Computed properties of TaSn3Se8 (C2/m)

The starting structure is that of SnSe2 (P-3m1), with 1/4 of the Sn replaced by Ta in one ordered arrangement.

Structure relaxed by r2SCAN+D3(BJ) in the program VASP. Also run on that structure: optB86b-vdW (VASP). Relaxed separately: rev-vdW-DF2 (Quantum ESPRESSO).

Computing times, on virtual CPUs of a shared Intel Xeon server
Method | k-points | One run
r2SCAN+D3(BJ) (VASP) | 5×5×5 | not given
r2SCAN+D3(BJ) (GPAW) | 5×5×5 | 4.1 min on 8 CPUs
rev-vdW-DF2 (Quantum ESPRESSO) | 5×5×5 | not given
optB86b-vdW (VASP) | 5×5×5 | not given
r2SCAN+rVV10 (VASP) | 5×5×5 | not given
One run is the wall time to compute the 12-atom cell from scratch, at fixed geometry with those k-points, plus any analysis of its bands, orbitals and charges, which differs between methods.

The density of states is a broadened average over interpolated bands, and can be 20% or more from the value at the Fermi level itself. The k-mesh alone can make changes of about 3% in the density of states, so its trend here is hardly resolved.

The crystal is monoclinic (C2/m). Its primitive cell in POSCAR format:
TaSn3Se8
1.0
6.1735 -3.7978 -0.0276
6.1735 3.7978 -0.0276
-0.0323 0 6.6452
Se Sn Ta
8 3 1
Direct
0.1128 0.6371 0.157
0.1242 0.1242 0.3179
0.6371 0.1128 0.157
0.6279 0.6279 0.3324
0.8758 0.8758 0.6821
0.8872 0.3629 0.843
0.3721 0.3721 0.6676
0.3629 0.8872 0.843
0.5 0.5 0
0.7506 0.2494 0.5
0.2494 0.7506 0.5
0 0 0

Method | Formation energy (eV/atom) | Volume per atom (Å³) | Density of states within 0.4 eV of E_F (states/eV per atom)
r2SCAN+D3(BJ) | −0.523 | 25.97 | 0.24
rev-vdW-DF2 | −0.444 | 26.04 | 0.33
optB86b-vdW | n/a | n/a | 0.30

It has no band gap in r2SCAN+D3(BJ), and the states at the Fermi level are mainly Ta d, Se p and Sn s. With 7×7×7 k-points in place of 5×5×5, r2SCAN+D3(BJ) gives a density of states within 0.4 eV of E_F of 0.26 states/eV per atom.